Relaxed structures: CdTe

In CdTe, one Cd atom in 18 was replaced by Co, Se or W. All runs used one cell of 36 atoms, in which the atoms and the lattice relaxed.

Co substituting for Cd in CdTe (P63mc), 1 in 18, spin-polarized, relaxed in r2SCAN (VASP):
{"group": "R3m", "cell": {"a": 13.822, "c": 22.686}, "sites": [["Cd", "3a", 0, 0, 0.2227], ["Cd", "3a", 0, 0, 0.5547], ["Cd", "9b", 0.2189, 0.1094, 0.0533], ["Cd", "9b", 0.2198, 0.1099, 0.7252], ["Cd", "9b", 0.2219, 0.4438, 0.0556], ["Cd", "18c", 0.0003, 0.3309, 0.8887], ["Co", "3a", 0, 0, 0.8884], ["Te", "3a", 0, 0, 0.0043], ["Te", "3a", 0, 0, 0.3472], ["Te", "3a", 0, 0, 0.6796], ["Te", "9b", 0.2073, 0.1037, 0.8506], ["Te", "9b", 0.2215, 0.1107, 0.1787], ["Te", "9b", 0.2217, 0.4434, 0.1806], ["Te", "18c", 0.0015, 0.3341, 0.3474]]}

Co substituting for Cd in CdTe (P63mc), 1 in 18, spin-polarized, relaxed in PBEsol (VASP):
{"group": "R3m", "cell": {"a": 13.667, "c": 22.434}, "sites": [["Cd", "3a", 0, 0, 0.2229], ["Cd", "3a", 0, 0, 0.5545], ["Cd", "9b", 0.2178, 0.1089, 0.053], ["Cd", "9b", 0.2193, 0.1097, 0.7259], ["Cd", "9b", 0.2217, 0.4434, 0.0555], ["Cd", "18c", 0, 0.3302, 0.8886], ["Co", "3a", 0, 0, 0.8883], ["Te", "3a", 0, 0, 0.0022], ["Te", "3a", 0, 0, 0.3475], ["Te", "3a", 0, 0, 0.6795], ["Te", "9b", 0.2039, 0.1019, 0.8514], ["Te", "9b", 0.2214, 0.1107, 0.1786], ["Te", "9b", 0.2216, 0.4431, 0.1805], ["Te", "18c", 0.0018, 0.3344, 0.3474]]}

Se substituting for Cd in CdTe (P63mc), 1 in 18, relaxed in r2SCAN (VASP):
{"group": "R3m", "cell": {"a": 13.847, "c": 23.084}, "sites": [["Cd", "3a", 0, 0, 0.226], ["Cd", "3a", 0, 0, 0.5572], ["Cd", "9b", 0.2099, 0.105, 0.0593], ["Cd", "9b", 0.2208, 0.4415, 0.3856], ["Cd", "9b", 0.2216, 0.4433, 0.057], ["Cd", "18c", 0.0023, 0.3356, 0.8928], ["Se", "3a", 0, 0, 0.8498], ["Te", "3a", 0, 0, 0.0099], ["Te", "3a", 0, 0, 0.3495], ["Te", "3a", 0, 0, 0.6801], ["Te", "9b", 0.2182, 0.4364, 0.5096], ["Te", "9b", 0.2218, 0.1109, 0.1826], ["Te", "9b", 0.2219, 0.4438, 0.1812], ["Te", "18c", 0.0043, 0.3367, 0.6818]]}

Se substituting for Cd in CdTe (P63mc), 1 in 18, relaxed in PBEsol (VASP):
{"group": "R3m", "cell": {"a": 13.708, "c": 22.829}, "sites": [["Cd", "3a", 0, 0, 0.2263], ["Cd", "3a", 0, 0, 0.5584], ["Cd", "9b", 0.2088, 0.1044, 0.059], ["Cd", "9b", 0.2204, 0.4407, 0.3856], ["Cd", "9b", 0.2216, 0.4432, 0.0572], ["Cd", "18c", 0.0025, 0.3358, 0.8927], ["Se", "3a", 0, 0, 0.8498], ["Te", "3a", 0, 0, 0.0073], ["Te", "3a", 0, 0, 0.3498], ["Te", "3a", 0, 0, 0.6814], ["Te", "9b", 0.2178, 0.4355, 0.5095], ["Te", "9b", 0.2213, 0.1106, 0.1823], ["Te", "9b", 0.2221, 0.4443, 0.1815], ["Te", "18c", 0.0047, 0.3372, 0.6819]]}
